Relaxed structures: Hf3Se4Te2

Biaxial strain was applied to Hf3Se4Te2 in the (100) plane. Positive strain is tensile. Indices refer to the conventional cell of the ordered crystal (C2/m). The atoms and the rest of the lattice relaxed, so that the only stress is the imposed one.

Hf3Se4Te2 (C2/m), relaxed in HSE06+D3(BJ) (our DFT code):
{"group": "C2/m", "cell": {"a": 14.166, "b": 3.776, "c": 8.903, "beta": 105.44}, "sites": [["Hf", "2a", 0, 0, 0], ["Hf", "4i", 0.1638, 0.5, 0.3236], ["Se", "4i", 0.028, 0.5, 0.806], ["Se", "4i", 0.1919, 0, 0.131], ["Te", "4i", 0.1296, 0, 0.5443]]}

Hf3Se4Te2 (C2/m), relaxed in optB88-vdW (SIESTA):
{"group": "C2/m", "cell": {"a": 14.732, "b": 3.836, "c": 9.118, "beta": 106.4}, "sites": [["Hf", "2a", 0, 0, 0], ["Hf", "4i", 0.1638, 0.5, 0.3231], ["Se", "4i", 0.0239, 0.5, 0.8076], ["Se", "4i", 0.1877, 0, 0.1328], ["Te", "4i", 0.1334, 0, 0.5435]]}

Hf3Se4Te2 (C2/m), -1.5% biaxial strain in the (100) plane, relaxed in r2SCAN+D3(BJ) (our DFT code):
{"group": "C2/m", "cell": {"a": 14.859, "b": 3.774, "c": 9.019, "beta": 106.38}, "sites": [["Hf", "2a", 0, 0, 0], ["Hf", "4i", 0.1637, 0.5, 0.3236], ["Se", "4i", 0.0216, 0.5, 0.8047], ["Se", "4i", 0.1854, 0, 0.1298], ["Te", "4i", 0.1357, 0, 0.5466]]}

Hf3Se4Te2 (C2/m), -1.5% biaxial strain in the (100) plane, relaxed in rVV10 (our DFT code):
{"group": "C2/m", "cell": {"a": 14.907, "b": 3.813, "c": 9.053, "beta": 105.8}, "sites": [["Hf", "2a", 0, 0, 0], ["Hf", "4i", 0.1639, 0.5, 0.3226], ["Se", "4i", 0.0229, 0.5, 0.8024], ["Se", "4i", 0.1872, 0, 0.1269], ["Te", "4i", 0.1344, 0, 0.5483]]}

Hf3Se4Te2 (C2/m), -1.5% biaxial strain in the (100) plane, relaxed in HSE06+D3(BJ) (our DFT code):
{"group": "C2/m", "cell": {"a": 14.267, "b": 3.719, "c": 8.775, "beta": 105.06}, "sites": [["Hf", "2a", 0, 0, 0], ["Hf", "4i", 0.1647, 0.5, 0.3232], ["Se", "4i", 0.026, 0.5, 0.8008], ["Se", "4i", 0.191, 0, 0.1249], ["Te", "4i", 0.1305, 0, 0.5484]]}

Hf3Se4Te2 (C2/m), -1.5% biaxial strain in the (100) plane, relaxed in optB88-vdW (SIESTA):
{"group": "C2/m", "cell": {"a": 14.927, "b": 3.778, "c": 8.983, "beta": 106.0}, "sites": [["Hf", "2a", 0, 0, 0], ["Hf", "4i", 0.1645, 0.5, 0.3225], ["Se", "4i", 0.0211, 0.5, 0.8015], ["Se", "4i", 0.1859, 0, 0.1258], ["Te", "4i", 0.1355, 0, 0.549]]}

Hf3Se4Te2 (C2/m), -3% biaxial strain in the (100) plane, relaxed in r2SCAN+D3(BJ) (our DFT code):
{"group": "C2/m", "cell": {"a": 15.148, "b": 3.716, "c": 8.881, "beta": 106.16}, "sites": [["Hf", "2a", 0, 0, 0], ["Hf", "4i", 0.1641, 0.5, 0.3231], ["Se", "4i", 0.0181, 0.5, 0.7979], ["Se", "4i", 0.1826, 0, 0.1225], ["Te", "4i", 0.1388, 0, 0.5532]]}

Hf3Se4Te2 (C2/m), -3% biaxial strain in the (100) plane, relaxed in rVV10 (our DFT code):
{"group": "C2/m", "cell": {"a": 15.225, "b": 3.755, "c": 8.914, "beta": 105.66}, "sites": [["Hf", "2a", 0, 0, 0], ["Hf", "4i", 0.1643, 0.5, 0.322], ["Se", "4i", 0.0191, 0.5, 0.7955], ["Se", "4i", 0.1842, 0, 0.1193], ["Te", "4i", 0.1377, 0, 0.5551]]}

Hf3Se4Te2 (C2/m), -3% biaxial strain in the (100) plane, relaxed in HSE06+D3(BJ) (our DFT code):
{"group": "C2/m", "cell": {"a": 14.48, "b": 3.662, "c": 8.641, "beta": 104.88}, "sites": [["Hf", "2a", 0, 0, 0], ["Hf", "4i", 0.1654, 0.5, 0.3228], ["Se", "4i", 0.0229, 0.5, 0.7945], ["Se", "4i", 0.1887, 0, 0.118], ["Te", "4i", 0.1325, 0, 0.554]]}

Hf3Se4Te2 (C2/m), -3% biaxial strain in the (100) plane, relaxed in optB88-vdW (SIESTA):
{"group": "C2/m", "cell": {"a": 15.292, "b": 3.721, "c": 8.845, "beta": 105.92}, "sites": [["Hf", "2a", 0, 0, 0], ["Hf", "4i", 0.1647, 0.5, 0.3221], ["Se", "4i", 0.017, 0.5, 0.7942], ["Se", "4i", 0.1823, 0, 0.118], ["Te", "4i", 0.1393, 0, 0.5566]]}

Hf3Se4Te2 (C2/m), -4.5% biaxial strain in the (100) plane, relaxed in r2SCAN+D3(BJ) (our DFT code):
{"group": "C2/m", "cell": {"a": 15.693, "b": 3.659, "c": 8.745, "beta": 106.35}, "sites": [["Hf", "2a", 0, 0, 0], ["Hf", "4i", 0.1638, 0.5, 0.3226], ["Se", "4i", 0.0128, 0.5, 0.7895], ["Se", "4i", 0.1774, 0, 0.1139], ["Te", "4i", 0.1446, 0, 0.5627]]}

Hf3Se4Te2 (C2/m), -4.5% biaxial strain in the (100) plane, relaxed in rVV10 (our DFT code):
{"group": "C2/m", "cell": {"a": 15.777, "b": 3.697, "c": 8.777, "beta": 105.83}, "sites": [["Hf", "2a", 0, 0, 0], ["Hf", "4i", 0.1638, 0.5, 0.3214], ["Se", "4i", 0.0137, 0.5, 0.7869], ["Se", "4i", 0.1789, 0, 0.1107], ["Te", "4i", 0.1437, 0, 0.5649]]}

Hf3Se4Te2 (C2/m), -4.5% biaxial strain in the (100) plane, relaxed in HSE06+D3(BJ) (our DFT code):
{"group": "C2/m", "cell": {"a": 14.936, "b": 3.606, "c": 8.506, "beta": 105.01}, "sites": [["Hf", "2a", 0, 0, 0], ["Hf", "4i", 0.1655, 0.5, 0.3221], ["Se", "4i", 0.0177, 0.5, 0.7864], ["Se", "4i", 0.184, 0, 0.1094], ["Te", "4i", 0.1375, 0, 0.5626]]}

Hf3Se4Te2 (C2/m), -4.5% biaxial strain in the (100) plane, relaxed in optB88-vdW (SIESTA):
{"group": "C2/m", "cell": {"a": 15.927, "b": 3.663, "c": 8.71, "beta": 106.27}, "sites": [["Hf", "2a", 0, 0, 0], ["Hf", "4i", 0.164, 0.5, 0.3218], ["Se", "4i", 0.0112, 0.5, 0.7853], ["Se", "4i", 0.1762, 0, 0.1093], ["Te", "4i", 0.1463, 0, 0.5675]]}

Hf3Se4Te2 (C2/m), -4.5% biaxial strain in the (100) plane, other dimensions held, relaxed in r2SCAN+D3(BJ) (our DFT code):
{"group": "C2/m", "cell": {"a": 14.66, "b": 3.659, "c": 8.744, "beta": 106.21}, "sites": [["Hf", "2a", 0, 0, 0], ["Hf", "4i", 0.1645, 0.5, 0.3226], ["Se", "4i", 0.0225, 0.5, 0.7974], ["Se", "4i", 0.1877, 0, 0.1211], ["Te", "4i", 0.1339, 0, 0.5529]]}

Hf3Se4Te2 (C2/m), -4.5% biaxial strain in the (100) plane, other dimensions held, relaxed in rVV10 (our DFT code):
{"group": "C2/m", "cell": {"a": 14.68, "b": 3.697, "c": 8.777, "beta": 105.5}, "sites": [["Hf", "2a", 0, 0, 0], ["Hf", "4i", 0.1647, 0.5, 0.3214], ["Se", "4i", 0.0239, 0.5, 0.7953], ["Se", "4i", 0.1897, 0, 0.1181], ["Te", "4i", 0.1326, 0, 0.5542]]}

Hf3Se4Te2 (C2/m), -4.5% biaxial strain in the (100) plane, other dimensions held, relaxed in HSE06+D3(BJ) (our DFT code):
{"group": "C2/m", "cell": {"a": 14.12, "b": 3.606, "c": 8.508, "beta": 104.79}, "sites": [["Hf", "2a", 0, 0, 0], ["Hf", "4i", 0.1656, 0.5, 0.3223], ["Se", "4i", 0.0263, 0.5, 0.7933], ["Se", "4i", 0.1925, 0, 0.1161], ["Te", "4i", 0.1293, 0, 0.5547]]}

Hf3Se4Te2 (C2/m), -4.5% biaxial strain in the (100) plane, other dimensions held, relaxed in optB88-vdW (SIESTA):
{"group": "C2/m", "cell": {"a": 14.681, "b": 3.663, "c": 8.709, "beta": 105.73}, "sites": [["Hf", "2a", 0, 0, 0], ["Hf", "4i", 0.1653, 0.5, 0.3214], ["Se", "4i", 0.0224, 0.5, 0.7944], ["Se", "4i", 0.1885, 0, 0.1169], ["Te", "4i", 0.1333, 0, 0.5548]]}
